Trigonal As5P3 from first principles

As5P3 was modelled from P (P-3m1) by replacing 62.5% of the P by As in an ordered pattern.

Method
Our DFT code relaxed the cell in r2SCAN+D3(BJ), with our DFT code's soft PAW datasets, plane waves to 500 eV, Gaussian smearing of 0.1 eV. A copy was also relaxed with the hybrid HSE06+D3(BJ) (our DFT code) and rVV10 (our DFT code).

Computing times, on virtual CPUs of a shared AMD EPYC server
Method | k-points | One run
r2SCAN+D3(BJ) (our DFT code) | 9×7×7 | 2.2 min on 1 CPU
r2SCAN+D3(BJ) (VASP) | 9×7×7 | not given
rVV10 (our DFT code) | 9×7×7 | 55 s on 1 CPU
r2SCAN (VASP) | 9×7×7 | not given
HSE06+D3(BJ) (our DFT code) | 7×6×6 | 2.1 min on 6 CPUs
RPA@r2SCAN (VASP) | n/a | not given
One run is the wall time to compute the 8-atom cell from scratch, at fixed geometry with those k-points, plus any analysis of its bands, orbitals and charges, which differs between methods. The RPA's time for a cell covers about twenty starts of its program, on the primitive cell and several k-meshes, which count as one run.

The formation energy's elemental references include orthorhombic P. HSE06+D3(BJ) (our DFT code): In tests on layered crystals, this functional made a layer's own lattice about 1% too small, and put the layers about 3% too close. HSE06+D3(BJ) tends to make a metal's bands too wide and its moments too large, so a GGA is often nearer to measurement. The density of states is a broadened average over interpolated bands, and can be 20% or more from the value at the Fermi level itself.

Properties
Property | r2SCAN+D3(BJ) | HSE06+D3(BJ) | rVV10
Formation energy (eV/atom) | 0.056 | 0.094 | 0.061
Volume per atom (Å³) | 23.30 | 20.73 | 24.16
Bulk modulus (GPa) | n/a | 34 | 30
Density of states within 0.4 eV of E_F (states/eV per atom) | 0.12 | 0.13 | 0.16
Shear modulus (GPa) | n/a | 36 | 19

It has no band gap in r2SCAN+D3(BJ), and the states at the Fermi level are mainly As p and P p. It has none in HSE06+D3(BJ) either.

Stability
At 0 K, r2SCAN+D3(BJ) finds no imaginary vibration at the zone centre. In r2SCAN+D3(BJ) it is unstable against its elements. The RPA's numerical error is about 5 meV per atom in a crystal with a clear gap and 15 in one without, or at times three times that, so it doesn't resolve smaller differences. In RPA@r2SCAN (VASP), at the r2SCAN+D3(BJ) geometry, this crystal's formation energy from the elements is 0.045 eV/atom, and its energy of mixing from P and As in the P-3m1 structure is 30.9 meV/atom.

Structure
The crystal is trigonal (P3m1). Its primitive cell in extended XYZ format, in Å:
8
Lattice="0 0 4.4621 6.9453 0 0 -3.4726 6.0148 0" pbc="T T T"
P -0.005 2.008 0.625
P -1.736 5.006 0.625
P 3.478 2.008 0.625
As 1.736 5.012 0.749
As 1.736 1.002 3.804
As -0.021 3.998 3.807
As 5.209 1.027 3.807
As 3.494 3.998 3.807